Relaxed structures: Mn7FeNi8

A uniaxial stress strained Mn7FeNi8 along [100]. Positive strain is tensile. The atoms and the rest of the lattice relaxed, so that the only stress is the imposed one.

Mn7FeNi8 (Fmmm), -1% uniaxial strain along [100], spin-polarized, relaxed in PBE:
{"group": "Fmmm", "cell": {"a": 5.611, "b": 11.328, "c": 12.401}, "sites": [["Fe", "4b", 0, 0, 0.5], ["Mn", "4a", 0, 0, 0], ["Mn", "8c", 0, 0.25, 0.25], ["Mn", "8h", 0, 0.2499, 0.5], ["Mn", "8i", 0, 0, 0.2487], ["Ni", "32p", 0.2471, 0.1239, 0.3757]]}

Mn7FeNi8 (Fmmm), -0.5% uniaxial strain along [100], spin-polarized, relaxed in PBE:
{"group": "Fmmm", "cell": {"a": 5.64, "b": 11.343, "c": 12.334}, "sites": [["Fe", "4b", 0, 0, 0.5], ["Mn", "4a", 0, 0, 0], ["Mn", "8c", 0, 0.25, 0.25], ["Mn", "8h", 0, 0.2499, 0.5], ["Mn", "8i", 0, 0, 0.2488], ["Ni", "32p", 0.2471, 0.1238, 0.3758]]}

Mn7FeNi8 (Fmmm), +0.5% uniaxial strain along [100], spin-polarized, relaxed in PBE:
{"group": "Fmmm", "cell": {"a": 5.696, "b": 11.371, "c": 12.197}, "sites": [["Fe", "4b", 0, 0, 0.5], ["Mn", "4a", 0, 0, 0], ["Mn", "8c", 0, 0.25, 0.25], ["Mn", "8h", 0, 0.25, 0.5], ["Mn", "8i", 0, 0, 0.2489], ["Ni", "32p", 0.247, 0.1238, 0.3759]]}

Mn7FeNi8 (Fmmm), +1% uniaxial strain along [100], spin-polarized, relaxed in PBE:
{"group": "Fmmm", "cell": {"a": 5.725, "b": 11.379, "c": 12.133}, "sites": [["Fe", "4b", 0, 0, 0.5], ["Mn", "4a", 0, 0, 0], ["Mn", "8c", 0, 0.25, 0.25], ["Mn", "8h", 0, 0.25, 0], ["Mn", "8i", 0, 0, 0.2489], ["Ni", "32p", 0.247, 0.1238, 0.376]]}

Mn7FeNi8 (Fmmm), +1% uniaxial strain along [100], other dimensions held, spin-polarized, relaxed in PBE:
{"group": "Fmmm", "cell": {"a": 5.725, "b": 11.359, "c": 12.265}, "sites": [["Fe", "4b", 0, 0, 0.5], ["Mn", "4a", 0, 0, 0], ["Mn", "8c", 0, 0.25, 0.25], ["Mn", "8h", 0, 0.2499, 0.5], ["Mn", "8i", 0, 0, 0.2488], ["Ni", "32p", 0.247, 0.1237, 0.3759]]}
